Relaxed structures from a DFT study of 3C-SiC (F-43m) with N on 0.926% of the Si sites (4.5×10²⁰ cm⁻³); periodic array of neutral dopants, at the undoped r2SCAN lattice

They can include metastable forms, forms that only their symmetry keeps from distorting, and reference structures, such as a clean host or a free molecule. Many lattices were held, and may come from another functional.

A doped cell (108 C, 1 N and 107 Si atoms, net moment 1 μB), relaxed in r2SCAN on the undoped crystal's lattice:
216
Lattice="13.07 0 0 0 13.07 0 0 0 13.07" pbc="T T T"
Si 8.71 0.007 0.007
Si 6.53 2.177 0.002
Si 10.885 2.185 0.042
Si 8.714 4.356 0.007
Si 13.063 4.36 0.007
Si 2.177 6.536 -0.001
Si 6.538 6.532 0
Si 10.893 6.54 0.002
Si 6.534 10.893 -0.001
N 12.873 0.197 0.197
C 0.899 1.017 1.017
C 12.053 12.171 1.017
C 5.439 1.086 1.086
C 9.781 1.106 1.106
C 3.226 3.23 1.083
C 7.616 3.272 1.092
C 11.964 3.289 1.106
C 1.086 5.447 1.09
C 5.434 5.438 1.088
C 9.798 5.454 1.092
C 3.266 7.625 1.087
C 7.632 7.636 1.088
C 11.984 7.631 1.086
C 1.094 9.813 1.079
C 5.445 9.804 1.087
C 9.84 9.844 1.083
C 3.257 11.976 1.079
C 7.623 11.984 1.09
Si 0.023 10.949 2.13
Si 2.121 13.047 2.13
Si 6.53 0.002 2.177
Si 10.885 0.042 2.185
Si 4.339 2.169 2.169
Si 8.698 2.19 2.19
Si 13.028 2.185 2.185
Si 2.166 4.348 2.174
Si 6.526 4.357 2.179
Si 10.88 4.372 2.19
Si 4.351 6.534 2.176
Si 8.713 6.544 2.179
Si 13.068 6.54 2.177
Si 2.176 8.72 2.173
Si 6.536 8.719 2.176
Si 10.901 8.731 2.169
Si 4.35 10.894 2.173
Si 8.722 10.904 2.174
C 3.226 1.083 3.23
C 11.987 9.844 3.23
C 7.616 1.092 3.272
C 11.964 1.106 3.289
C 1.078 3.26 3.26
C 5.433 3.262 3.262
C 9.794 3.276 3.276
C 3.261 5.44 3.261
C 7.62 5.45 3.267
C 11.978 5.454 3.272
C 1.088 7.63 3.263
C 5.445 7.625 3.263
C 9.808 7.637 3.262
C 3.265 9.805 3.265
C 7.63 9.809 3.261
C 1.084 11.986 3.27
C 5.44 11.982 3.263
C 9.81 11.992 3.26
Si 2.166 2.174 4.348
Si 0.002 8.733 4.34
Si 10.896 10.904 4.348
Si 4.337 13.068 4.34
Si 8.714 0.007 4.356
Si 13.063 0.007 4.36
Si 6.526 2.179 4.357
Si 10.88 2.19 4.372
Si 4.35 4.354 4.354
Si 8.707 4.363 4.363
Si 13.063 4.356 4.356
Si 2.174 6.534 4.352
Si 6.533 6.537 4.356
Si 10.891 6.544 4.357
Si 4.356 8.714 4.353
Si 8.716 8.72 4.354
Si 2.176 10.894 4.354
Si 6.536 10.896 4.352
C 1.086 1.09 5.447
C 5.434 1.088 5.438
C 3.261 3.261 5.44
C 7.62 3.267 5.45
C 1.086 5.441 5.441
C 5.444 5.443 5.443
C 9.803 5.45 5.45
C 3.267 7.621 5.44
C 7.627 7.626 5.443
C 11.982 7.636 5.438
C 1.088 9.806 5.443
C 5.449 9.803 5.44
C 9.809 9.809 5.44
C 3.264 11.982 5.443
C 7.629 11.984 5.441
C 11.98 11.984 5.447
C 9.798 1.092 5.454
C 11.978 3.272 5.454
Si 2.177 -0.001 6.536
Si 6.538 0 6.532
Si 10.893 0.002 6.54
Si 4.351 2.176 6.534
Si 8.713 2.179 6.544
Si 13.068 2.177 6.54
Si 2.174 4.352 6.534
Si 6.533 4.356 6.537
Si 10.891 4.357 6.544
Si 0 6.532 6.532
Si 4.356 6.532 6.532
Si 8.714 6.537 6.537
Si 2.179 8.71 6.529
Si 6.538 8.714 6.532
Si 10.894 8.719 6.534
Si 0.001 10.893 6.536
Si 4.36 10.891 6.529
Si 8.718 10.896 6.534
C 3.266 1.087 7.625
C 7.632 1.088 7.636
C 11.984 1.086 7.631
C 1.088 3.263 7.63
C 5.445 3.263 7.625
C 9.808 3.262 7.637
C 3.267 5.44 7.621
C 7.627 5.443 7.626
C 11.982 5.438 7.636
C 1.091 7.615 7.615
C 5.45 7.62 7.62
C 9.807 7.625 7.625
C 3.273 9.797 7.614
C 7.63 9.803 7.621
C 11.983 9.804 7.625
C 1.091 11.979 7.626
C 5.455 11.979 7.615
C 9.807 11.982 7.63
Si 2.176 2.173 8.72
Si 6.536 2.176 8.719
Si 10.901 2.169 8.731
Si 0.002 4.34 8.733
Si 4.356 4.353 8.714
Si 8.716 4.354 8.72
Si 2.179 6.529 8.71
Si 6.538 6.532 8.714
Si 10.894 6.534 8.719
Si 0.004 8.704 8.704
Si 4.361 8.709 8.709
Si 8.717 8.714 8.714
Si 2.187 10.883 8.707
Si 6.541 10.891 8.71
Si 10.897 10.894 8.72
Si 0.004 13.066 8.721
Si 4.366 13.066 8.704
Si 8.73 13.068 8.733
C 1.094 1.079 9.813
C 5.445 1.087 9.804
C 9.84 1.083 9.844
C 11.987 3.23 9.844
C 3.265 3.265 9.805
C 7.63 3.261 9.809
C 1.088 5.443 9.806
C 5.449 5.44 9.803
C 9.809 5.44 9.809
C 3.273 7.614 9.797
C 7.63 7.621 9.803
C 11.983 7.625 9.804
C 1.098 9.78 9.78
C 5.456 9.797 9.797
C 9.805 9.805 9.805
C 3.29 11.972 9.78
C 7.627 11.982 9.806
C 11.991 11.976 9.813
Si 6.534 -0.001 10.893
Si 0.023 2.13 10.949
Si 4.35 2.173 10.894
Si 8.722 2.174 10.904
Si 10.896 4.348 10.904
Si 2.176 4.354 10.894
Si 6.536 4.352 10.896
Si 0.001 6.536 10.893
Si 4.36 6.529 10.891
Si 8.718 6.534 10.896
Si 2.187 8.707 10.883
Si 6.541 8.71 10.891
Si 10.897 8.72 10.894
Si 0.023 10.88 10.88
Si 4.363 10.883 10.883
Si 8.716 10.894 10.894
Si 2.19 13.047 10.88
Si 10.94 13.047 10.949
C 1.208 11.862 11.862
C 3.257 1.079 11.976
C 7.623 1.09 11.984
C 1.084 3.27 11.986
C 5.44 3.263 11.982
C 9.81 3.26 11.992
C 3.264 5.443 11.982
C 7.629 5.441 11.984
C 11.98 5.447 11.984
C 1.091 7.626 11.979
C 5.455 7.615 11.979
C 9.807 7.63 11.982
C 3.29 9.78 11.972
C 7.627 9.806 11.982
C 11.991 9.813 11.976
C 5.444 11.979 11.979
C 9.8 11.986 11.986
C 12.053 1.017 12.171
Si 2.121 2.13 13.047
Si 2.19 10.88 13.047
Si 10.94 10.949 13.047
Si 4.337 4.34 13.068
Si 0.004 8.721 13.066
Si 4.366 8.704 13.066
Si 8.73 8.733 13.068
Si 4.349 13.066 13.066

A doped cell (108 C, 1 N and 107 Si atoms), relaxed in r2SCAN on the undoped crystal's lattice:
216
Lattice="13.07 0 0 0 13.07 0 0 0 13.07" pbc="T T T"
N 0 0 0
Si 4.359 0 0
Si 8.711 0 0
Si 6.535 2.177 0
Si 10.917 2.153 0.03
Si 8.724 4.346 0.004
Si 0 4.359 0
Si 2.177 6.535 0
Si 6.535 6.535 0
Si 10.893 6.535 0
Si 0 8.711 0
Si 4.346 8.724 0.004
Si 2.153 10.917 0.03
Si 6.535 10.893 0
C 0.987 0.987 0.987
C 12.083 12.083 0.987
C 5.445 1.088 1.088
C 9.799 1.091 1.091
C 3.24 3.24 1.084
C 7.625 3.266 1.089
C 11.979 3.271 1.091
C 1.088 5.445 1.088
C 5.439 5.439 1.087
C 9.804 5.445 1.089
C 3.266 7.625 1.089
C 7.631 7.631 1.087
C 11.982 7.625 1.088
C 1.091 9.799 1.091
C 5.445 9.804 1.089
C 9.83 9.83 1.084
C 3.271 11.979 1.091
C 7.625 11.982 1.088
Si 6.535 0 2.177
Si 10.917 0.03 2.153
Si 4.349 2.172 2.172
Si 8.71 2.181 2.181
Si 13.04 2.153 2.153
Si 2.172 4.349 2.172
Si 6.533 4.355 2.177
Si 10.889 4.36 2.181
Si 0 6.535 2.177
Si 4.355 6.533 2.177
Si 8.715 6.537 2.177
Si 2.181 8.71 2.181
Si 6.537 8.715 2.177
Si 10.898 8.721 2.172
Si 0.03 10.917 2.153
Si 4.36 10.889 2.181
Si 8.721 10.898 2.172
Si 2.153 13.04 2.153
C 3.24 1.084 3.24
C 1.084 3.24 3.24
C 11.986 9.83 3.24
C 9.83 11.986 3.24
C 7.625 1.089 3.266
C 11.979 1.091 3.271
C 5.44 3.262 3.262
C 9.802 3.268 3.268
C 3.262 5.44 3.262
C 7.624 5.446 3.266
C 11.981 5.445 3.266
C 1.089 7.625 3.266
C 5.446 7.624 3.266
C 9.808 7.63 3.262
C 3.268 9.802 3.268
C 7.63 9.808 3.262
C 1.091 11.979 3.271
C 5.445 11.981 3.266
Si 8.724 0.004 4.346
Si 2.172 2.172 4.349
Si 13.066 4.346 4.346
Si 0.004 8.724 4.346
Si 10.898 10.898 4.349
Si 4.346 13.066 4.346
Si 0 0 4.359
Si 6.533 2.177 4.355
Si 10.889 2.181 4.36
Si 4.354 4.354 4.354
Si 8.712 4.358 4.358
Si 2.177 6.533 4.355
Si 6.535 6.535 4.356
Si 10.893 6.537 4.355
Si 4.358 8.712 4.358
Si 8.716 8.716 4.354
Si 2.181 10.889 4.36
Si 6.537 10.893 4.355
C 1.088 1.088 5.445
C 5.439 1.087 5.439
C 9.804 1.089 5.445
C 3.262 3.262 5.44
C 7.624 3.266 5.446
C 11.981 3.266 5.445
C 1.087 5.439 5.439
C 5.444 5.444 5.444
C 9.804 5.446 5.446
C 3.266 7.624 5.446
C 7.626 7.626 5.444
C 11.983 7.631 5.439
C 1.089 9.804 5.445
C 5.446 9.804 5.446
C 9.808 9.808 5.44
C 3.266 11.981 5.445
C 7.631 11.983 5.439
C 11.982 11.982 5.445
Si 2.177 0 6.535
Si 6.535 0 6.535
Si 10.893 0 6.535
Si 0 2.177 6.535
Si 4.355 2.177 6.533
Si 8.715 2.177 6.537
Si 2.177 4.355 6.533
Si 6.535 4.356 6.535
Si 10.893 4.355 6.537
Si 0 6.535 6.535
Si 4.356 6.535 6.535
Si 8.714 6.535 6.535
Si 2.177 8.715 6.537
Si 6.535 8.714 6.535
Si 10.893 8.715 6.533
Si 0 10.893 6.535
Si 4.355 10.893 6.537
Si 8.715 10.893 6.533
C 3.266 1.089 7.625
C 7.631 1.087 7.631
C 11.982 1.088 7.625
C 1.089 3.266 7.625
C 5.446 3.266 7.624
C 9.808 3.262 7.63
C 3.266 5.446 7.624
C 7.626 5.444 7.626
C 11.983 5.439 7.631
C 1.087 7.631 7.631
C 5.444 7.626 7.626
C 9.804 7.624 7.624
C 3.262 9.808 7.63
C 7.624 9.804 7.624
C 11.981 9.804 7.625
C 1.088 11.982 7.625
C 5.439 11.983 7.631
C 9.804 11.981 7.625
Si 0 0 8.711
Si 4.346 0.004 8.724
Si 2.181 2.181 8.71
Si 6.537 2.177 8.715
Si 10.898 2.172 8.721
Si 0.004 4.346 8.724
Si 4.358 4.358 8.712
Si 8.716 4.354 8.716
Si 2.177 6.537 8.715
Si 6.535 6.535 8.714
Si 10.893 6.533 8.715
Si 4.354 8.716 8.716
Si 8.712 8.712 8.712
Si 13.066 8.724 8.724
Si 2.172 10.898 8.721
Si 6.533 10.893 8.715
Si 10.889 10.889 8.71
Si 8.724 13.066 8.724
C 1.091 1.091 9.799
C 5.445 1.089 9.804
C 9.83 1.084 9.83
C 11.986 3.24 9.83
C 3.268 3.268 9.802
C 7.63 3.262 9.808
C 1.089 5.445 9.804
C 5.446 5.446 9.804
C 9.808 5.44 9.808
C 3.262 7.63 9.808
C 7.624 7.624 9.804
C 11.981 7.625 9.804
C 1.084 9.83 9.83
C 5.44 9.808 9.808
C 9.802 9.802 9.802
C 3.24 11.986 9.83
C 7.625 11.981 9.804
C 11.979 11.979 9.799
Si 2.153 0.03 10.917
Si 6.535 0 10.893
Si 0.03 2.153 10.917
Si 4.36 2.181 10.889
Si 8.721 2.172 10.898
Si 10.898 4.349 10.898
Si 2.181 4.36 10.889
Si 6.537 4.355 10.893
Si 0 6.535 10.893
Si 4.355 6.537 10.893
Si 8.715 6.533 10.893
Si 2.172 8.721 10.898
Si 6.533 8.715 10.893
Si 10.889 8.71 10.889
Si 4.349 10.898 10.898
Si 8.71 10.889 10.889
Si 13.04 10.917 10.917
Si 10.917 13.04 10.917
C 3.271 1.091 11.979
C 7.625 1.088 11.982
C 9.83 3.24 11.986
C 1.091 3.271 11.979
C 5.445 3.266 11.981
C 3.266 5.445 11.981
C 7.631 5.439 11.983
C 11.982 5.445 11.982
C 1.088 7.625 11.982
C 5.439 7.631 11.983
C 9.804 7.625 11.981
C 3.24 9.83 11.986
C 7.625 9.804 11.981
C 11.979 9.799 11.979
C 5.445 11.982 11.982
C 9.799 11.979 11.979
C 12.083 0.987 12.083
C 0.987 12.083 12.083
Si 2.153 2.153 13.04
Si 10.917 10.917 13.04
Si 4.346 4.346 13.066
Si 8.724 8.724 13.066
